Crystal record: Ce2BaSnO6 (R3)

This crystal was built from CePbO3 (R3c; itself made from In2O3 by substitution) by replacing 50% of the Pb by Sn in an ordered pattern, then replacing Pb by Ba.

How was it computed?
The DFT code relaxed the cell in PBEsol, with the DFT code's soft PAW datasets, plane waves to 420 eV, Gaussian smearing of 0.02 eV. That geometry also served for the hybrid r2SCANh. A copy was also relaxed with the machine-learned potential MACE-MPA-0+D3(BJ) and r2SCAN.

Computing times, on virtual CPUs of a shared Intel Xeon (Granite Rapids) server
Method | k-points | One run
PBEsol | 6×6×6 | 41 s on 1 CPU
r2SCAN | 6×6×6 | 95 s on 1 CPU
r2SCANh | 3×3×3 | 3.7 min on 1 CPU
MACE-MPA-0+D3(BJ) | n/a | under 1 s on 1 CPU
One run is the wall time to compute the 10-atom cell from scratch, at fixed geometry with those k-points, plus any analysis of its bands, orbitals and charges, which differs between methods.

What does the calculation predict?
Property | PBEsol | r2SCANh | MACE-MPA-0+D3(BJ) | r2SCAN
Band gap (eV) | 1.45 | 2.46 | n/a | 1.56
Formation energy (eV/atom) | −2.801 | n/a | −2.990 | −2.974
Volume per atom (Å³) | 16.77 | n/a | 17.11 | 17.33
Highest TO phonon at Γ (cm⁻¹) | 665 | n/a | 662 | n/a

In PBEsol the gap is nearly direct; the valence edge is mainly O p and Sn s; the conduction edge is mainly Ce f.

What is known of its stability?
At 0 K, PBEsol finds a vibration that is very soft or unstable.

Where are the atoms?
Trigonal, R3 (No. 146, hexagonal axes), with a = 6.205 Å, c = 15.092 Å
O 9b (0.2187, 0.2927, 0.2509), 9b (0.3490, 0.1141, 0.0724)
Ce 3a (0, 0, 0.1407), 3a (0, 0, 0.6488)
Sn 3a (0, 0, 0.3536)
Ba 3a (0, 0, 0.8871)

Ba has 6 O at 2.70 to 2.84 Å; Ce has 6 O at 2.17 to 2.33 Å; Sn has 3 O at 2.25 Å.